Relaxed structures: NdS

A uniaxial stress strained NdS along [001]. Positive strain is tensile. The atoms and the rest of the lattice relaxed, so that the only stress is the imposed one.

NdS (Fm-3m), -2.4% uniaxial strain along [001], spin-polarized, relaxed in PBE:
{"group": "I4/mmm", "cell": {"a": 4.099, "c": 5.644}, "sites": [["Nd", "2a", 0, 0, 0], ["S", "2b", 0, 0, 0.5]]}

NdS (Fm-3m), -1.2% uniaxial strain along [001], spin-polarized, relaxed in PBE:
{"group": "I4/mmm", "cell": {"a": 4.094, "c": 5.714}, "sites": [["Nd", "2a", 0, 0, 0], ["S", "2b", 0, 0, 0.5]]}

NdS (Fm-3m), +1.2% uniaxial strain along [001], spin-polarized, relaxed in PBE:
{"group": "I4/mmm", "cell": {"a": 4.086, "c": 5.852}, "sites": [["Nd", "2a", 0, 0, 0], ["S", "2b", 0, 0, 0.5]]}

NdS (Fm-3m), +2.4% uniaxial strain along [001], spin-polarized, relaxed in PBE:
{"group": "I4/mmm", "cell": {"a": 4.083, "c": 5.922}, "sites": [["Nd", "2a", 0, 0, 0], ["S", "2b", 0, 0, 0.5]]}

NdS (Fm-3m), +2.4% uniaxial strain along [001], other dimensions held, spin-polarized, relaxed in PBE:
{"group": "I4/mmm", "cell": {"a": 4.089, "c": 5.922}, "sites": [["Nd", "2a", 0, 0, 0], ["S", "2b", 0, 0, 0.5]]}
